Relaxed structures: NiWMo2

A uniaxial stress strained NiWMo2 along [100]. Positive strain is tensile. Indices refer to the conventional cell of the ordered crystal (Cmm2). The atoms and the rest of the lattice relaxed, so that the only stress is the imposed one.

NiWMo2 (Cmm2), relaxed in PBEsol (VASP):
{"group": "Cmm2", "cell": {"a": 3.219, "b": 4.223, "c": 8.378}, "sites": [["Mo", "2a", 0, 0, 0.4832], ["Mo", "2b", 0, 0.5, 0.7497], ["Ni", "2b", 0, 0.5, 0.2497], ["W", "2a", 0, 0, 0.0174]]}

NiWMo2 (Cmm2), -1.6% uniaxial strain along [100], relaxed in PBEsol (VASP):
{"group": "Cmm2", "cell": {"a": 3.167, "b": 4.25, "c": 8.434}, "sites": [["Mo", "2a", 0, 0, 0.4843], ["Mo", "2b", 0, 0.5, 0.7496], ["Ni", "2b", 0, 0.5, 0.2498], ["W", "2a", 0, 0, 0.0163]]}

NiWMo2 (Cmm2), -0.8% uniaxial strain along [100], relaxed in PBEsol (VASP):
{"group": "Cmm2", "cell": {"a": 3.193, "b": 4.236, "c": 8.406}, "sites": [["Mo", "2a", 0, 0, 0.4838], ["Mo", "2b", 0, 0.5, 0.7496], ["Ni", "2b", 0, 0.5, 0.2498], ["W", "2a", 0, 0, 0.0169]]}

NiWMo2 (Cmm2), +0.8% uniaxial strain along [100], relaxed in PBEsol (VASP):
{"group": "Cmm2", "cell": {"a": 3.244, "b": 4.208, "c": 8.353}, "sites": [["Mo", "2a", 0, 0, 0.4826], ["Mo", "2b", 0, 0.5, 0.7497], ["Ni", "2b", 0, 0.5, 0.2497], ["W", "2a", 0, 0, 0.018]]}

NiWMo2 (Cmm2), +1.6% uniaxial strain along [100], relaxed in PBEsol (VASP):
{"group": "Cmm2", "cell": {"a": 3.27, "b": 4.193, "c": 8.33}, "sites": [["Mo", "2a", 0, 0, 0.4819], ["Mo", "2b", 0, 0.5, 0.7497], ["Ni", "2b", 0, 0.5, 0.2497], ["W", "2a", 0, 0, 0.0186]]}

NiWMo2 (Cmm2), +1.6% uniaxial strain along [100], other dimensions held, relaxed in PBEsol (VASP):
{"group": "Cmm2", "cell": {"a": 3.27, "b": 4.223, "c": 8.379}, "sites": [["Mo", "2a", 0, 0, 0.4825], ["Mo", "2b", 0, 0.5, 0.7498], ["Ni", "2b", 0, 0.5, 0.2496], ["W", "2a", 0, 0, 0.0181]]}
